Relaxed structures: ZrTi2Mo2N5

Biaxial strain was applied to ZrTi2Mo2N5 in the (001) plane. Positive strain is tensile. Indices refer to the conventional cell of the ordered crystal (C2/m). On the tetragonal axes of the simpler crystal in which Ti and Mo aren't told apart, (001) is of the type {110}. The atoms and the rest of the lattice relaxed, so that the only stress is the imposed one.

ZrTi2Mo2N5 (C2/m), unstable to distortion according to a learned potential, relaxed in PBE (VASP):
{"group": "C2/m", "cell": {"a": 9.811, "b": 4.319, "c": 6.879, "beta": 134.29}, "sites": [["Mo", "4i", 0.0825, 0.5, 0.9065], ["N", "2d", 0, 0.5, 0.5], ["N", "4i", 0.1176, 0, 0.9189], ["N", "4i", 0.2078, 0.5, 0.318], ["Ti", "4i", 0.184, 0, 0.2749], ["Zr", "2c", 0, 0, 0.5]]}

ZrTi2Mo2N5 (C2/m), -1% biaxial strain in the (001) plane, relaxed in PBE (VASP):
{"group": "C2/m", "cell": {"a": 9.713, "b": 4.276, "c": 6.864, "beta": 133.74}, "sites": [["Mo", "4i", 0.0841, 0.5, 0.9087], ["N", "2d", 0, 0.5, 0.5], ["N", "4i", 0.1173, 0, 0.9176], ["N", "4i", 0.2069, 0.5, 0.3179], ["Ti", "4i", 0.1829, 0, 0.2729], ["Zr", "2c", 0, 0, 0.5]]}

ZrTi2Mo2N5 (C2/m), -2% biaxial strain in the (001) plane, relaxed in PBE (VASP):
{"group": "C2/m", "cell": {"a": 9.615, "b": 4.233, "c": 6.852, "beta": 133.18}, "sites": [["Mo", "4i", 0.0857, 0.5, 0.9106], ["N", "2d", 0, 0.5, 0.5], ["N", "4i", 0.1165, 0, 0.9156], ["N", "4i", 0.206, 0.5, 0.3176], ["Ti", "4i", 0.182, 0, 0.271], ["Zr", "2c", 0, 0, 0.5]]}

ZrTi2Mo2N5 (C2/m), -3% biaxial strain in the (001) plane, relaxed in PBE (VASP):
{"group": "C2/m", "cell": {"a": 9.517, "b": 4.19, "c": 6.838, "beta": 132.57}, "sites": [["Mo", "4i", 0.087, 0.5, 0.9119], ["N", "2d", 0, 0.5, 0.5], ["N", "4i", 0.1157, 0, 0.9137], ["N", "4i", 0.2051, 0.5, 0.317], ["Ti", "4i", 0.1815, 0, 0.2693], ["Zr", "2c", 0, 0, 0.5]]}

ZrTi2Mo2N5 (C2/m), -3% biaxial strain in the (001) plane, relaxed in r2SCAN (VASP):
{"group": "C2/m", "cell": {"a": 9.5, "b": 4.177, "c": 6.824, "beta": 132.58}, "sites": [["Mo", "4i", 0.0861, 0.5, 0.9124], ["N", "2d", 0, 0.5, 0.5], ["N", "4i", 0.1158, 0, 0.9133], ["N", "4i", 0.2061, 0.5, 0.3184], ["Ti", "4i", 0.1811, 0, 0.2684], ["Zr", "2c", 0, 0, 0.5]]}

ZrTi2Mo2N5 (C2/m), -3% biaxial strain in the (001) plane, other dimensions held, relaxed in PBE (VASP):
{"group": "C2/m", "cell": {"a": 9.517, "b": 4.19, "c": 6.779, "beta": 133.42}, "sites": [["Mo", "4i", 0.0869, 0.5, 0.9105], ["N", "2d", 0, 0.5, 0.5], ["N", "4i", 0.1165, 0, 0.9156], ["N", "4i", 0.2063, 0.5, 0.3194], ["Ti", "4i", 0.1824, 0, 0.2729], ["Zr", "2c", 0, 0, 0.5]]}
